Relaxed structures: TiTaC2

Films of TiTaC2 with (110) faces were cut to different thicknesses. Each has the bulk's composition, and bare surfaces. Indices refer to the conventional cell of the ordered crystal (P4/mmm). On the cubic axes of the simpler crystal in which Ti and Ta aren't told apart, (110) is of the type {100}. The in-plane lattice was held at the bulk's, and all atoms relaxed.

The (110) surface of TiTaC2 (P4/mmm), 4.4 Å film, relaxed in r2SCAN (VASP):
8
Lattice="4.4018 0 0 0 4.4088 0 0 0 15.1924" pbc="T T F"
C 0 0 6.474
C 2.201 2.204 6.462
Ti 2.201 0 6.581
Ta 0 2.204 6.592
Ta 0 0 8.6
Ti 2.201 2.204 8.611
C 2.201 0 8.73
C 0 2.204 8.718

The (110) surface of TiTaC2 (P4/mmm), 6.6 Å film, relaxed in r2SCAN (VASP):
12
Lattice="4.4018 0 0 0 4.4088 0 0 0 17.3848" pbc="T T F"
C 0 0 6.436
C 2.201 2.204 6.462
Ti 2.201 0 6.594
Ta 0 2.204 6.613
Ta 0 0 8.692
C 2.201 0 8.692
C 0 2.204 8.692
Ti 2.201 2.204 8.692
Ti 2.201 0 10.791
Ta 0 2.204 10.772
C 0 0 10.949
C 2.201 2.204 10.923

The (110) surface of TiTaC2 (P4/mmm), 8.8 Å film, relaxed in r2SCAN (VASP):
16
Lattice="4.4018 0 0 0 4.4088 0 0 0 19.5771" pbc="T T F"
C 0 0 6.441
C 2.201 2.204 6.463
Ti 2.201 0 6.59
Ta 0 2.204 6.592
C 0 2.204 8.639
Ta 0 0 8.734
C 2.201 0 8.654
Ti 2.201 2.204 8.721
Ta 0 2.204 10.843
C 0 0 10.938
Ti 2.201 0 10.856
C 2.201 2.204 10.923
Ta 0 0 12.985
Ti 2.201 2.204 12.987
C 2.201 0 13.114
C 0 2.204 13.136
